Crystal record: Zr4Cu4HgGe (Cmmm)

The starting structure is that of Zr2Cu2Al (C2/m), with Al replaced by equal parts of Hg and Ge in one ordered arrangement.

Method
Structure relaxed by PBEsol in the program GPAW. Relaxed separately: the machine-learned potential SevenNet-0.

Computing times, on virtual CPUs of a shared server
Method | k-points | One run
PBEsol (GPAW) | 8×8×5 | 3.4 min on 8 CPUs
SevenNet-0 | n/a | under 1 s on 1 CPU
One run is the wall time to compute the 10-atom cell from scratch, at fixed geometry with those k-points, plus any analysis of its bands, orbitals and charges, which differs between methods.

The density of states is a broadened average over interpolated bands, and can be 20% or more from the value at the Fermi level itself.

Structure
The crystal is orthorhombic (Cmmm). Its primitive cell in fractional coordinates:
a, b, c = 6.873, 6.873, 6.153 Å; α, β, γ = 90°, 90°, 35.09°
Cu 0.7987 0.7987 0
Cu 0.1989 0.1989 0.5
Cu 0.8011 0.8011 0.5
Cu 0.2013 0.2013 0
Ge 0 0 0.5
Zr 0.3761 0.3761 0.2528
Zr 0.6239 0.6239 0.2528
Zr 0.3761 0.3761 0.7472
Zr 0.6239 0.6239 0.7472
Hg 0 0 0

Stability
At 0 K, SevenNet-0 finds it unstable, with imaginary vibration in a supercell of 80 atoms (down to 31i cm⁻¹).

Properties
Property | Method and value
Formation energy (eV/atom) | PBEsol gives −0.308, SevenNet-0 gives −0.305
Volume per atom (Å³) | PBEsol gives 16.71, SevenNet-0 gives 17.34
Bulk modulus (GPa) | SevenNet-0 gives 136
Density of states at E_F (states/eV per atom) | PBEsol gives 0.78

It has no band gap in PBEsol.